In5GaP2As4 (Cm)

The starting structure is that of InAs (F-43m), with 1/6 of the In replaced by Ga and 1/3 of the As replaced by P in one ordered arrangement.

Method
PBE: plane-wave DFT (VASP), gave the structure
PET-OMAD-S+D3(BJ): machine-learned potential, relaxed for itself

Computing times, on virtual CPUs of a shared server
Method | k-points | One run
PBE (VASP) | 6×4×3 | 2.9 min on 6 CPUs
TPSS (VASP) | 6×4×3 | 2.9 min on 16 CPUs
PET-OMAD-S+D3(BJ) | n/a | under 1 s on 1 CPU
One run is the wall time to compute the 12-atom cell from scratch, at fixed geometry with those k-points, plus any analysis of its bands, orbitals and charges, which differs between methods.

The formation energy's elemental references include orthorhombic P.

Properties
Method | Formation energy (eV/atom) | Volume per atom (Å³) | Bulk modulus (GPa)
PBE | −0.238 | 27.54 | n/a
PET-OMAD-S+D3(BJ) | −0.144 | 25.53 | 63

It has no band gap in PBE. The tight-binding model GFN1-xTB has no result, as it failed a test of convergence.

Stability
At 0 K, PET-OMAD-S+D3(BJ) finds no imaginary vibration in a supercell of 24 atoms.

Structure
The crystal is monoclinic (Cm). Its primitive cell in fractional coordinates:
a, b, c = 4.264, 7.405, 11.306 Å; α, β, γ = 109.12°, 100.87°, 90°
P 0.6662 0.3326 0.3323
P 0.4968 0.4816 0.9936
Ga 0.9596 0.2994 0.9193
As 0.9983 0.0135 0.9967
As 0.8398 0.1774 0.6796
As 0.3337 0.6651 0.6674
As 0.1658 0.8327 0.3316
In 0.1252 0.1325 0.2503
In 0.7889 0.4548 0.5777
In 0.4604 0.785 0.9209
In 0.6214 0.6131 0.2429
In 0.2939 0.9623 0.5877

Ga has 2 As at 2.51 to 2.54 and 2 P at 2.51 Å.